Relaxed structures: Ca5Pt2

In Ca5Pt2, one Ca atom in 20 (10-fold site) was replaced by Sc or Y. All runs used one cell of 28 atoms, in which the atoms and the lattice relaxed.

Ca5Pt2 (P-1), relaxed in r2SCAN:
{"group": "P-1", "cell": {"a": 6.668, "b": 7.616, "c": 8.731, "alpha": 96.91, "beta": 112.44, "gamma": 90.01}, "sites": [["Ca", "2i", 0.0715, 0.7501, 0], ["Ca", "2i", 0.139, 0.3226, 0.434], ["Ca", "2i", 0.2949, 0.8226, 0.4339], ["Ca", "2i", 0.3041, 0.0827, 0.8217], ["Ca", "2i", 0.4823, 0.4173, 0.1783], ["Pt", "2i", 0.1031, 0.4163, 0.7781], ["Pt", "2i", 0.3251, 0.0838, 0.2221]]}

Ca5Pt2 (P-1), relaxed in PBEsol:
{"group": "P-1", "cell": {"a": 6.56, "b": 7.556, "c": 8.624, "alpha": 96.99, "beta": 112.34, "gamma": 90.01}, "sites": [["Ca", "2i", 0.075, 0.7501, 0], ["Ca", "2i", 0.1385, 0.3219, 0.4352], ["Ca", "2i", 0.2967, 0.8218, 0.4352], ["Ca", "2i", 0.3009, 0.0815, 0.8222], ["Ca", "2i", 0.4785, 0.4186, 0.1778], ["Pt", "2i", 0.1019, 0.4169, 0.7785], ["Pt", "2i", 0.3234, 0.0832, 0.2216]]}

Sc substituting for Ca (10-fold site) in Ca5Pt2 (P-1), 1 in 20, relaxed in r2SCAN:
28
Lattice="8.0205 -3.3813 0.0461 -0.996 6.6166 7.4877 -0.9141 -6.7095 7.5794" pbc="T T T"
Ca 4.304 -2.926 1.299
Ca 7.754 -2.926 1.948
Ca 3.138 0.475 2.469
Pt 5.854 -4.82 3.202
Ca 1.058 -2.711 3.157
Ca 6.012 -0.766 4.366
Pt 1.155 1.502 4.524
Ca 3.922 -3.876 5.156
Ca -0.678 -0.527 5.663
Ca 2.688 -0.482 6.261
Sc 0.377 2.604 6.794
Pt 5.608 -1.898 6.942
Pt 5.414 -8.652 7.005
Ca 0.563 -4.121 6.952
Pt 0.627 4.966 8.027
Ca 5.583 -6.043 8.232
Pt 0.785 -1.536 8.188
Ca 5.597 0.65 8.178
Ca 3.463 -2.889 8.871
Ca -1.131 0.441 9.378
Ca 2.226 0.443 9.958
Pt 4.86 -4.824 10.708
Ca 0.105 -2.648 10.728
Ca 5.053 -0.856 11.949
Pt 0.268 1.305 11.939
Ca 2.899 -3.921 12.703
Ca 6.323 -3.978 13.223
Ca 1.718 -0.625 13.764

Sc substituting for Ca (10-fold site) in Ca5Pt2 (P-1), 1 in 20, relaxed in PBEsol:
28
Lattice="7.9242 -3.3206 0.0368 -0.9866 6.5114 7.4323 -0.9172 -6.6026 7.5216" pbc="T T T"
Ca 4.247 -2.869 1.297
Ca 7.668 -2.854 1.925
Ca 3.11 0.475 2.437
Ca 1.029 -2.646 3.143
Pt 5.784 -4.731 3.178
Ca 5.946 -0.765 4.316
Pt 1.133 1.47 4.479
Ca 3.855 -3.818 5.119
Ca -0.679 -0.54 5.621
Ca 2.662 -0.481 6.2
Sc 0.364 2.547 6.749
Ca 0.539 -4.074 6.903
Pt 5.518 -1.867 6.878
Pt 5.343 -8.518 6.951
Pt 0.621 4.898 7.974
Pt 0.759 -1.499 8.116
Ca 5.518 0.667 8.101
Ca 5.514 -5.921 8.156
Ca 3.398 -2.834 8.8
Ca -1.132 0.458 9.306
Ca 2.198 0.445 9.871
Pt 4.792 -4.728 10.624
Ca 0.087 -2.578 10.654
Ca 4.985 -0.863 11.843
Pt 0.251 1.273 11.843
Ca 2.841 -3.862 12.61
Ca 6.237 -3.931 13.12
Ca 1.697 -0.618 13.655

Y substituting for Ca (10-fold site) in Ca5Pt2 (P-1), 1 in 20, relaxed in r2SCAN:
28
Lattice="8.0609 -3.3779 0.0223 -1.0064 6.6513 7.5337 -0.9376 -6.6934 7.5794" pbc="T T T"
Ca 4.363 -2.869 1.325
Ca 7.799 -2.912 1.923
Ca 3.159 0.495 2.449
Pt 5.865 -4.794 3.187
Ca 1.053 -2.684 3.158
Ca 6.017 -0.758 4.364
Pt 1.198 1.45 4.472
Ca 3.922 -3.876 5.152
Ca -0.713 -0.529 5.662
Ca 2.698 -0.509 6.246
Y 0.423 2.597 6.88
Pt 5.425 -8.632 6.974
Ca 0.555 -4.087 6.955
Pt 5.582 -1.89 6.956
Pt 0.657 5.112 8.125
Ca 5.592 -6.018 8.217
Pt 0.764 -1.476 8.197
Ca 5.554 0.695 8.203
Ca 3.454 -2.855 8.892
Ca -1.188 0.448 9.452
Ca 2.207 0.492 9.982
Pt 4.872 -4.811 10.711
Ca 0.088 -2.647 10.729
Ca 5.058 -0.791 11.973
Pt 0.252 1.366 11.981
Ca 2.922 -3.9 12.708
Ca 6.346 -3.912 13.238
Ca 1.711 -0.583 13.783

Y substituting for Ca (10-fold site) in Ca5Pt2 (P-1), 1 in 20, relaxed in PBEsol:
28
Lattice="7.9616 -3.3142 0.0122 -0.9963 6.5425 7.479 -0.9414 -6.5815 7.5204" pbc="T T T"
Ca 4.3 -2.81 1.319
Ca 7.707 -2.834 1.897
Ca 3.13 0.497 2.419
Ca 1.023 -2.616 3.14
Pt 5.794 -4.7 3.16
Ca 5.952 -0.761 4.316
Pt 1.173 1.418 4.43
Ca 3.856 -3.814 5.114
Ca -0.712 -0.543 5.62
Ca 2.671 -0.507 6.186
Y 0.414 2.532 6.838
Pt 5.349 -8.493 6.917
Ca 0.531 -4.036 6.907
Pt 5.495 -1.859 6.895
Ca 5.516 -5.89 8.14
Pt 0.738 -1.433 8.126
Ca 5.481 0.713 8.122
Pt 0.648 5.036 8.064
Ca 3.387 -2.794 8.823
Ca -1.188 0.466 9.382
Ca 2.178 0.498 9.896
Pt 4.801 -4.713 10.628
Ca 0.067 -2.574 10.655
Ca 4.989 -0.793 11.867
Pt 0.234 1.338 11.886
Ca 2.86 -3.837 12.614
Ca 6.255 -3.862 13.13
Ca 1.688 -0.575 13.672
